Relaxed structures: In2AlAsSb2

In strained In2AlAsSb2, one Al atom in 5 was replaced by Zn or Ge. All runs used one cell of 30 atoms, in which the atoms and the lattice normal to the strained plane relaxed.

In2AlAsSb2 (Imm2), under -4.5% of biaxial strain in the (001) plane ({001} on the underlying tetragonal axes), relaxed in PBE (VASP):
{"group": "Imm2", "cell": {"a": 4.27, "b": 4.308, "c": 19.913}, "sites": [["Al", "2a", 0, 0, 0.6593], ["As", "2b", 0, 0.5, 0.0911], ["In", "2a", 0, 0, 0.0113], ["In", "2a", 0, 0, 0.3301], ["Sb", "2b", 0, 0.5, 0.4198], ["Sb", "2b", 0, 0.5, 0.7384]]}

Zn substituting for Al in In2AlAsSb2 (Imm2), under -4.5% of biaxial strain in the (001) plane ({001} on the underlying tetragonal axes), 1 in 5, relaxed in PBE (VASP):
30
Lattice="-8.5405 4.3083 0 4.2703 8.6166 0 -6.4054 -2.1541 -9.9539" pbc="T T T"
Sb -4.257 2.148 -8.385
Sb -12.824 2.16 -8.385
Sb -8.541 2.154 -8.344
Sb -4.269 6.449 -8.328
Sb -8.541 6.476 -8.328
In -4.27 0 -6.582
In -8.512 4.302 -6.551
In -4.3 4.273 -6.557
In -4.299 8.623 -6.551
In -8.51 8.652 -6.557
Sb -10.678 4.329 -4.742
Sb -6.403 4.336 -4.715
Sb -2.135 4.308 -4.745
Sb -6.408 8.589 -4.715
Sb -2.133 8.596 -4.742
Al -6.417 2.156 -3.192
Zn -6.405 6.462 -3.159
Al -6.394 10.769 -3.192
Al -2.152 2.165 -3.141
Al -2.118 6.451 -3.141
As -4.296 2.157 -1.813
As -0.016 2.155 -1.846
As -4.254 6.461 -1.846
As 0.026 6.459 -1.813
As -4.27 10.771 -1.821
In -8.577 4.337 -0.258
In -4.234 8.588 -0.258
In -4.253 4.34 -0.249
In -0.017 4.277 -0.249
In 0 8.617 -0.221

Ge substituting for Al in In2AlAsSb2 (Imm2), under -4.5% of biaxial strain in the (001) plane ({001} on the underlying tetragonal axes), 1 in 5, relaxed in PBE (VASP):
30
Lattice="-8.5405 4.3083 0 4.2703 8.6166 0 -6.4054 -2.1541 -10.0113" pbc="T T T"
Sb -12.802 2.158 -8.396
Sb -8.541 2.154 -8.403
Sb -4.279 2.151 -8.396
Sb -8.542 6.449 -8.423
Sb -4.268 6.476 -8.423
In -4.27 0 -6.597
In -8.57 4.314 -6.612
In -4.241 4.329 -6.629
In -8.569 8.596 -6.629
In -4.241 8.611 -6.612
Sb -10.68 4.283 -4.765
Sb -6.402 4.284 -4.811
Sb -2.135 4.308 -4.775
Sb -6.409 8.641 -4.811
Sb -2.131 8.641 -4.765
Al -2.153 2.145 -3.2
Al -6.408 2.164 -3.159
Ge -6.405 6.462 -3.225
Al -2.117 6.471 -3.2
Al -6.403 10.761 -3.159
As -4.271 2.156 -1.82
As -0.026 2.155 -1.814
As -4.244 6.462 -1.814
As 0.001 6.46 -1.82
As -4.27 10.771 -1.812
In -8.524 4.301 -0.21
In -4.269 4.298 -0.212
In -0.002 4.319 -0.212
In -4.287 8.624 -0.21
In 0 8.617 -0.226
